Relaxed structures: RhAsS

In RhAsS, a fraction x of the S atoms was replaced by Se. Every composition used one cell of 12 atoms with 4 of these sites, and the atoms and the lattice relaxed.

Rh4As4SeS3 (Cm), relaxed in PBEsol:
{"group": "Cm", "cell": {"a": 9.436, "b": 7.351, "c": 7.451, "beta": 128.71}, "sites": [["As", "2a", 0.4147, 0, 0.3676], ["As", "2a", 0.4194, 0.5, 0.383], ["As", "4b", 0.2129, 0.251, 0.8803], ["Rh", "2a", 0.1196, 0, 0.9969], ["Rh", "2a", 0.1285, 0.5, 0.0094], ["Rh", "4b", 0.1255, 0.2533, 0.4979], ["S", "2a", 0.3374, 0.5, 0.6202], ["S", "4b", 0.0318, 0.2502, 0.1205], ["Se", "2a", 0.3391, 0, 0.6234]]}

Rh2As2SeS (Pm), relaxed in r2SCAN:
{"group": "Pm", "cell": {"a": 4.822, "b": 3.707, "c": 5.898, "beta": 90.93}, "sites": [["As", "1a", 0.4598, 0, 0.6264], ["As", "1b", 0.5481, 0.5, 0.1176], ["Rh", "1a", 0.252, 0, 0.9942], ["Rh", "1b", 0.7454, 0.5, 0.5033], ["S", "1b", 0.9392, 0.5, 0.8809], ["Se", "1a", 0.0554, 0, 0.3786]]}

Rh2As2SeS (Pm), relaxed in PBEsol:
{"group": "Pm", "cell": {"a": 4.758, "b": 3.699, "c": 5.856, "beta": 91.12}, "sites": [["As", "1a", 0.4631, 0, 0.6284], ["As", "1b", 0.5455, 0.5, 0.1187], ["Rh", "1a", 0.2473, 0, 0.9937], ["Rh", "1b", 0.7487, 0.5, 0.504], ["S", "1b", 0.9432, 0.5, 0.8794], ["Se", "1a", 0.0522, 0, 0.3768]]}

Rh4As4Se3S (Cm), relaxed in PBEsol:
{"group": "Cm", "cell": {"a": 9.601, "b": 7.436, "c": 7.568, "beta": 128.82}, "sites": [["As", "2a", 0.4548, 0.5, 0.8702], ["As", "2a", 0.4649, 0, 0.8848], ["As", "4b", 0.1675, 0.2492, 0.3729], ["Rh", "2a", 0.371, 0.5, 0.4931], ["Rh", "2a", 0.3745, 0, 0.5058], ["Rh", "4b", 0.3782, 0.2533, 0.0044], ["S", "2a", 0.2829, 0.5, 0.1204], ["Se", "2a", 0.2843, 0, 0.1231], ["Se", "4b", 0.0876, 0.2501, 0.623]]}

RhAsSe (Pmn21), relaxed in r2SCAN:
{"group": "Pmn2_1", "cell": {"a": 3.749, "b": 4.899, "c": 5.975}, "sites": [["As", "2a", 0, 0.4589, 0.3757], ["Rh", "2a", 0, 0.2593, 0.0026], ["Se", "2a", 0, 0.0549, 0.6213]]}

RhAsSe (Pmn21), relaxed in PBEsol:
{"group": "Pmn2_1", "cell": {"a": 3.74, "b": 4.838, "c": 5.935}, "sites": [["As", "2a", 0, 0.4617, 0.374], ["Rh", "2a", 0, 0.2563, 0.0026], ["Se", "2a", 0, 0.0519, 0.6228]]}
